Relaxed structures: Ga3AlAs4

Films of Ga3AlAs4 with (11-20) faces were cut to different thicknesses. Each has the bulk's composition, and bare surfaces. Indices refer to the conventional cell of the ordered crystal (R3m). On the cubic axes of the simpler crystal in which Al and Ga aren't told apart, (11-20) is of the type {110}. The in-plane lattice was held at the bulk's, and all atoms relaxed.

The (11-20) surface of Ga3AlAs4 (R3m), 4.0 Å film, relaxed in PBEsol:
16
Lattice="13.2782 0 0 -1.2082 6.8314 0 0 0 15.0028" pbc="T T F"
As 1.714 3.65 6.244
As 8.96 0.221 6.253
As 5.339 1.912 6.258
As 11.373 5.374 6.259
Ga 6.733 0.168 7.231
Ga -0.511 3.631 7.225
Ga 9.145 5.316 7.233
Al 3.113 1.93 7.262
Al 2.509 5.346 7.74
Ga 0.093 0.216 7.778
Ga 9.749 1.9 7.769
Ga 6.129 3.584 7.772
As 11.978 1.958 8.744
As 8.356 3.637 8.75
As 4.735 5.327 8.745
As 2.318 0.234 8.759

The (11-20) surface of Ga3AlAs4 (R3m), 6.0 Å film, relaxed in PBEsol:
24
Lattice="13.2782 0 0 -1.2082 6.8314 0 0 0 17.0055" pbc="T T F"
As 9.066 0.45 6.261
As 5.451 2.165 6.26
As 1.817 3.868 6.266
As 11.479 5.574 6.266
Ga 6.73 0.197 6.877
Al 3.115 1.912 6.901
Ga -0.513 3.609 6.89
Ga 9.142 5.313 6.884
As 2.332 0.227 8.503
Ga 9.532 1.457 8.503
As 11.972 1.937 8.503
Ga 5.912 3.176 8.503
As 8.355 3.647 8.503
Al 2.299 4.864 8.503
As 4.734 5.365 8.503
Ga 11.956 6.588 8.503
Ga 6.73 0.197 10.128
Al 3.115 1.912 10.104
Ga -0.513 3.609 10.116
Ga 9.142 5.313 10.122
As 9.066 0.45 10.744
As 5.451 2.165 10.745
As 1.817 3.868 10.74
As 11.479 5.574 10.74

The (11-20) surface of Ga3AlAs4 (R3m), 8.0 Å film, relaxed in PBEsol:
32
Lattice="13.2782 0 0 -1.2082 6.8314 0 0 0 19.0083" pbc="T T F"
As 9.065 0.448 6.241
As 5.452 2.162 6.245
As 1.814 3.859 6.231
As 11.479 5.576 6.25
Ga 6.757 0.249 6.981
Al 3.147 1.978 7.018
Ga -0.486 3.667 6.987
Ga 9.169 5.372 6.987
Ga 9.586 1.564 8.378
Ga 5.968 3.278 8.38
Al 2.338 4.965 8.363
Ga 12.002 6.69 8.387
As 2.358 0.289 8.57
As 12.005 2.004 8.558
As 8.387 3.711 8.564
As 4.76 5.422 8.559
As 8.991 0.296 10.444
As 5.364 2.006 10.449
As 1.754 3.705 10.439
As 11.401 5.419 10.45
Al 2.942 1.549 10.646
Ga 12.606 3.275 10.621
Ga 8.982 4.98 10.63
Ga 5.364 6.694 10.628
Ga 0.118 0.251 12.021
Ga 9.773 1.956 12.021
Ga 6.153 3.665 12.027
Al 2.543 5.394 11.99
As 2.418 0.443 12.777
As 12.083 2.16 12.758
As 8.461 3.864 12.767
As 4.848 5.578 12.763

The (11-20) surface of Ga3AlAs4 (R3m), 10.0 Å film, relaxed in PBEsol:
40
Lattice="13.2782 0 0 -1.2082 6.8314 0 0 0 21.011" pbc="T T F"
As 9.089 0.492 6.268
As 5.476 2.204 6.268
As 1.833 3.903 6.26
As 11.497 5.613 6.272
Ga 6.775 0.278 6.96
Al 3.161 2.003 6.985
Ga -0.474 3.693 6.968
Ga 9.181 5.397 6.964
Ga 9.59 1.576 8.434
Ga 5.973 3.288 8.433
Al 2.347 4.982 8.415
Ga 12.003 6.702 8.433
As 2.357 0.298 8.5
As 12.009 2.012 8.512
As 8.39 3.72 8.512
As 4.768 5.431 8.507
As 9.015 0.347 10.506
Al 2.958 1.594 10.506
As 5.388 2.057 10.506
Ga 12.632 3.32 10.506
As 1.783 3.766 10.506
Ga 9.008 5.026 10.506
As 11.43 5.473 10.506
Ga 5.383 6.736 10.506
As 2.357 0.298 12.511
As 12.009 2.012 12.499
As 8.39 3.72 12.499
As 4.768 5.431 12.504
Ga 9.59 1.576 12.577
Ga 5.973 3.288 12.578
Al 2.347 4.982 12.596
Ga 12.003 6.702 12.578
Al 3.161 2.003 14.026
Ga -0.474 3.693 14.044
Ga 9.181 5.397 14.047
Ga 6.775 0.278 14.051
As 9.089 0.492 14.743
As 5.476 2.204 14.743
As 11.497 5.613 14.739
As 1.833 3.903 14.751
